In3P2As (C2221)

In3P2As was modelled from In3P2As (I-4m2; itself made from InP by substitution) by rearranging the P and As atoms into a pattern of space group C2221.

How was it computed?
GPAW relaxed the cell in PBE, with GPAW's PBE PAW data sets, plane waves to 550 eV, Gaussian smearing of 0.02 eV. That geometry also served for the hybrid HSE06 (VASP) and mBJ (VASP). A copy was also relaxed with the machine-learned potential PET-OMat-S.

Computing times, on virtual CPUs of a shared server
Method | k-points | One run
PBE (GPAW) | 4×4×4 | 3.3 min on 6 CPUs
mBJ (VASP) | 4×4×4 | not given
HSE06 (VASP) | 2×2×2 | not given
PET-OMat-S | n/a | under 1 s on 1 CPU
One run is the wall time to compute the 12-atom cell from scratch, at fixed geometry with those k-points, plus any analysis of its bands, orbitals and charges, which differs between methods.

The formation energy's elemental references include orthorhombic P.

Where are the atoms?
data_In3P2As
_symmetry_space_group_name_H-M 'C2221'
_symmetry_Int_Tables_number 20
_cell_length_a 6.023
_cell_length_b 18.045
_cell_length_c 6.021
_cell_angle_alpha 90
_cell_angle_beta 90
_cell_angle_gamma 90
loop_
_atom_site_label
_atom_site_fract_x
_atom_site_fract_y
_atom_site_fract_z
P1 0 0.749 0.25
P2 0 0.4161 0.25
As1 0 0.0847 0.25
In1 0.2593 0 0
In2 0.2458 0.3314 0.0081

What is known of its stability?
At 0 K, PET-OMat-S finds no imaginary vibration in a supercell of 48 atoms.

What does the calculation predict?
Property | Method and value
Band gap (eV) | PBE gives 0.14, HSE06 gives 0.89, mBJ gives 1.06
Formation energy (eV/atom) | PBE gives −0.253, PET-OMat-S gives −0.228
Volume per atom (Å³) | PBE gives 27.27, PET-OMat-S gives 27.47
Bulk modulus (GPa) | PET-OMat-S gives 54

The PBE gap is so narrow that the bands may be crossed or inverted.